Tetragonal EuGa3Al from first principles

The starting structure is that of EuGa4 (I4/mmm), with 1/4 of the Ga replaced by Al in one ordered arrangement.

How was it computed?
The geometry is from PBE (VASP, 500 eV cutoff) under symmetry constraints. Values from the machine-learned potential SevenNet-0 follow a separate relaxation.

Computing times, on virtual CPUs of a shared server
Method | k-points | One run
PBE (VASP) | 9×9×9 | 3.3 min on 12 CPUs
SevenNet-0 | n/a | under 1 s on 1 CPU
One run is the wall time to compute the 5-atom cell from scratch, at fixed geometry with those k-points, plus any analysis of its bands, orbitals and charges, which differs between methods.

The density of states is a broadened average over interpolated bands, and can be 20% or more from the value at the Fermi level itself. The orbitals' densities at the program's own Fermi level add up to more than the PBE density of states. Two such values in three are over 10% too low, and some by half. PBE: Without U the 4f levels lie too near the Fermi level. The spins were started parallel, and another order may lie lower. The k-mesh alone can make changes of about 3% in the density of states, so its trend here is hardly resolved.

Where are the atoms?
data_EuGa3Al
_symmetry_space_group_name_H-M 'I4mm'
_symmetry_Int_Tables_number 107
_cell_length_a 4.432
_cell_length_b 4.432
_cell_length_c 10.645
_cell_angle_alpha 90
_cell_angle_beta 90
_cell_angle_gamma 90
loop_
_atom_site_label
_atom_site_fract_x
_atom_site_fract_y
_atom_site_fract_z
Al1 0 0 0.3804
Ga1 0 0.5 0.2501
Ga2 0 0 0.6153
Eu1 0 0 0.0042

What does the calculation predict?
Formation energy (eV/atom): PBE gives −0.414, SevenNet-0 gives −0.433
Spin moment per atom (μB): PBE gives 1.37
Volume per atom (Å³): PBE gives 20.91, SevenNet-0 gives 21.10
Bulk modulus (GPa): SevenNet-0 gives 51
Density of states at E_F (states/eV per atom): PBE gives 0.40

It has no band gap in PBE, and the states at the Fermi level are mainly Eu f.

What is known of its stability?
At 0 K, SevenNet-0 finds no imaginary vibration in a supercell of 40 atoms.